Cubic MnRhCd2 from first principles

The starting structure is that of Be2MnRh (Fm-3m), with Be replaced by Cd.

VASP relaxed the cell in PBE, with PBE PAW potentials (Mn_pv, Rh_pv, Cd), a 500 eV cutoff, Gaussian smearing of 0.1 eV. That geometry also served for r2SCAN (VASP). A copy was also relaxed with the machine-learned potential MACE-MPA-0 and PBEsol (GPAW).

Computing times, on virtual CPUs of a shared server
Method | k-points | One run
PBE (VASP) | 9×9×9 | not given
PBEsol (GPAW) | 9×9×9 | 94 s on 2 CPUs
r2SCAN (VASP) | 9×9×9 | not given
MACE-MPA-0 | n/a | under 1 s on 1 CPU
One run is the wall time to compute the 4-atom cell from scratch, at fixed geometry with those k-points, plus any analysis of its bands, orbitals and charges, which differs between methods.

A machine-learned potential finds that this structure, once disturbed, distorts and gains at least 60 meV per atom. The density of states is a broadened average over interpolated bands, and can be 20% or more from the value at the Fermi level itself. The formation energy's elemental references include antiferromagnetic fcc Mn. The Fermi velocity is from interpolated bands, which at times puts it 10 to 20% too low. Bulk MnRhCd2 was computed with parallel spins. At its relaxed geometry under PBE, one antiparallel start ends about 125 meV per magnetic atom higher, and no other order was tried.

The crystal is cubic (Fm-3m). Its primitive cell in fractional coordinates:
a, b, c = 4.598, 4.598, 4.598 Å; α, β, γ = 60°, 60°, 60°
Mn 0.5 0.5 0.5
Rh 0 0 0
Cd 0.75 0.75 0.75
Cd 0.25 0.25 0.25

Property | PBE | MACE-MPA-0 | r2SCAN | PBEsol
Formation energy (eV/atom) | 0.057 | 0.025 | n/a | 0.073
Spin moment per atom (μB) | 0.92 | n/a | 1.03 | 0.88
Volume per atom (Å³) | 17.18 | 17.28 | n/a | 16.10
Density of states at E_F (states/eV per atom) | 0.66 | n/a | 0.59 | 0.56
Mean Fermi velocity (10⁵ m/s) | 4.5 | n/a | 5.7 | 4.7

It has no band gap in PBE, and the states at the Fermi level are mainly Mn d and Rh d.

At 0 K, PBE finds it unstable against strain. In PBE it is unstable against its elements.